Relaxed structures: CsKH2F4

Biaxial strain was applied to CsKH2F4 in the (001) plane. Positive strain is tensile. The atoms and the rest of the lattice relaxed, so that the only stress is the imposed one.

CsKH2F4 (I422), +0.8% biaxial strain in the (001) plane, relaxed in PBEsol (VASP):
{"group": "I422", "cell": {"a": 5.973, "c": 7.281}, "sites": [["Cs", "2a", 0, 0, 0], ["F", "8j", 0.136, 0.364, 0.25], ["H", "4d", 0, 0.5, 0.25], ["K", "2b", 0, 0, 0.5]]}

CsKH2F4 (I422), +1.6% biaxial strain in the (001) plane, relaxed in PBEsol (VASP):
{"group": "I422", "cell": {"a": 6.02, "c": 7.241}, "sites": [["Cs", "2a", 0, 0, 0], ["F", "8j", 0.135, 0.365, 0.25], ["H", "4d", 0, 0.5, 0.25], ["K", "2b", 0, 0, 0.5]]}

CsKH2F4 (I422), +2.4% biaxial strain in the (001) plane, relaxed in PBEsol (VASP):
{"group": "I422", "cell": {"a": 6.067, "c": 7.204}, "sites": [["Cs", "2a", 0, 0, 0], ["F", "8j", 0.1341, 0.3659, 0.25], ["H", "4d", 0, 0.5, 0.25], ["K", "2b", 0, 0, 0.5]]}

CsKH2F4 (I422), +2.4% biaxial strain in the (001) plane, other dimensions held, relaxed in PBEsol (VASP):
{"group": "I422", "cell": {"a": 6.067, "c": 7.322}, "sites": [["Cs", "2a", 0, 0, 0], ["F", "8j", 0.1341, 0.3659, 0.25], ["H", "4d", 0, 0.5, 0.25], ["K", "2b", 0, 0, 0.5]]}
